Crystal record: Cu4P3Se4 (P-1)

The starting structure is a calculated one from the Materials Cloud three-dimensional crystals database, as copied in the data set Massive Atomic Diversity.

Method
r2SCAN: meta-GGA DFT (VASP), gave the structure
HSE06: hybrid DFT (VASP), at the r2SCAN geometry
PBEsol: plane-wave DFT (GPAW), relaxed for itself

Computing times, on virtual CPUs of a shared Intel Xeon server
Method | k-points | One run
r2SCAN (VASP) | 3×3×2 | not given
r2SCAN (GPAW) | 3×3×2 | 19 min on 8 CPUs
PBEsol (GPAW) | 3×3×2 | 3.7 min on 4 CPUs
LAK (VASP) | 3×3×2 | not given
TASK (GPAW) | 3×3×2 | 22 min on 8 CPUs
M08-SO (VASP) | 2×2×1 | not given
HSE06 (VASP) | 2×2×1 | not given
One run is the wall time to compute the 22-atom cell from scratch, at fixed geometry with those k-points, plus any analysis of its bands, orbitals and charges, which differs between methods.

The formation energy's elemental references include orthorhombic P.

Structure
The crystal is triclinic, P-1 (No. 2), with a = 6.433 Å, b = 7.072 Å, c = 10.603 Å, α = 73.3°, β = 75.2°, γ = 77.3°. Its sites are P 2i (0.096, 0.026, 0.5674), 2i (0.847, 0.606, 0.0224), 2i (0.333, 0.561, 0.0459); Cu 2i (0.118, 0.085, 0.0923), 2i (0.147, 0.511, 0.2569), 2i (0.701, 0.212, 0.3114), 2i (0.372, 0.122, 0.2543); Se 2i (0.194, 0.842, 0.2923), 2i (0.232, 0.452, 0.7527), 2i (0.290, 0.275, 0.4376), 2i (0.708, 0.122, 0.0913).

Stability
At 0 K, the machine-learned potential PET-OMAD-S finds no imaginary vibration at the zone centre.

Properties
Property | Method and value
Band gap (eV) | r2SCAN gives 1.07, HSE06 gives 1.72, PBEsol gives 0.74
Formation energy (eV/atom) | r2SCAN gives −0.194, PBEsol gives −0.137
Volume per atom (Å³) | r2SCAN gives 20.05, PBEsol gives 19.40
Harmonic-mean electron mass (m_e) | r2SCAN gives 0.450, PBEsol gives 0.423

In r2SCAN the gap is indirect; the valence edge is mainly Cu d and Se p. M08-SO typically makes a semiconductor's gap 1.7 eV too wide. The hybrid M08-SO in the program VASP disagrees on the band gap, giving 3.98 eV.